Computed properties of CrMoB2 (I-4m2)

This crystal was modelled from WMoB2 (I-4m2; itself made from MoB by substitution) by replacing W by Cr.

How was it computed?
VASP relaxed the cell in PBEsol, with PBE PAW potentials (B, Cr_pv, Mo_sv), a 520 eV cutoff, Gaussian smearing of 0.1 eV. A copy was also relaxed with the machine-learned potential MACE-MPA-0.

Computing times, on virtual CPUs of a shared server
Method | k-points | One run
PBEsol (VASP) | 11×11×11 | 3.9 min on 1 CPU
r2SCAN (VASP) | 11×11×11 | 5.4 min on 2 CPUs
MACE-MPA-0 | n/a | under 1 s on 1 CPU
One run is the wall time to compute the 8-atom cell from scratch, at fixed geometry with those k-points, plus any analysis of its bands, orbitals and charges, which differs between methods.

The density of states is a broadened average over interpolated bands, and can be 20% or more from the value at the Fermi level itself. The properties listed below are for a state with no moment on Cr.

What does the calculation predict?
Method | Formation energy (eV/atom) | Volume per atom (Å³) | Bulk modulus (GPa) | Density of states at E_F (states/eV per atom)
PBEsol | −0.539 | 9.21 | n/a | 0.54
MACE-MPA-0 | −0.480 | 9.43 | 311 | n/a

It has no band gap in PBEsol, and the states at the Fermi level are mainly Cr d and Mo d.

What is known of its stability?
At 0 K, MACE-MPA-0 finds no imaginary vibration in a supercell of 32 atoms.

Where are the atoms?
The crystal is tetragonal (I-4m2). Its primitive cell in extended XYZ format, in Å:
8
Lattice="0 -3.0102 0 -3.0102 0 0 1.5051 -1.5051 -8.1348" pbc="T T T"
B -1.505 -3.01 -6.751
B 0 -3.01 -2.401
B -1.505 -1.505 -5.734
B -1.505 -3.01 -1.384
Mo 0 -3.01 -4.966
Mo -1.505 -1.505 -3.169
Cr 0 -1.505 -0.832
Cr 0 -1.505 -7.303